Crystal record: Cu4In3ScO8 (P2/m)

Cu4In3ScO8 was derived from Cu4In3GaO8 (P2/m; itself made from CuInO2 by substitution) by replacing Ga by Sc.

Method
VASP relaxed the cell in PBEsol, with PBE PAW potentials (O, Sc_sv, Cu, In_d), a 520 eV cutoff, Gaussian smearing of 0.02 eV. That geometry also served for the hybrid HSE06 (VASP) and r2SCAN (GPAW). A copy was also relaxed with the machine-learned potential MACE-MPA-0.

Computing times, on virtual CPUs of a shared server
Method | k-points | One run
PBEsol (VASP) | 4×7×2 | not given
r2SCAN (GPAW) | 4×7×2 | 17 min on 8 CPUs
HSE06 (VASP) | 2×4×1 | not given
MACE-MPA-0 | n/a | under 1 s on 1 CPU
One run is the wall time to compute the 16-atom cell from scratch, at fixed geometry with those k-points, plus any analysis of its bands, orbitals and charges, which differs between methods.

Structure
Monoclinic, P2/m (No. 10), with a = 5.702 Å, b = 3.283 Å, c = 11.488 Å, β = 90.2°
O 2m (0.658, 0, 0.0888), 2n (0.167, 1/2, 0.4070), 2m (0.334, 0, 0.5938), 2n (0.174, 1/2, 0.0900)
Cu 2n (0.173, 1/2, 0.2482), 2m (0.659, 0, 0.2469)
Sc 1e (1/2, 1/2, 0)
In 1a (0, 0, 0), 1c (0, 0, 1/2), 1h (1/2, 1/2, 1/2)

Sc has 6 O at 2.13 Å; In has 6 O at 2.18 to 2.20 Å.

Properties
Band gap (eV): PBEsol gives 0.63, HSE06 gives 2.00, r2SCAN gives 0.95
Formation energy (eV/atom): PBEsol gives −1.489, MACE-MPA-0 gives −1.572
Volume per atom (Å³): PBEsol gives 13.44, MACE-MPA-0 gives 14.09
Bulk modulus (GPa): MACE-MPA-0 gives 112
Harmonic-mean electron mass (m_e): PBEsol gives 0.514, r2SCAN gives 0.535
Highest TO phonon at Γ (cm⁻¹): PBEsol gives 719, MACE-MPA-0 gives 659

In PBEsol the gap is indirect; the valence edge is mainly Cu d; the conduction edge is mainly Cu d, In s and O s.

Stability
At 0 K, PBEsol finds no imaginary vibration at the zone centre.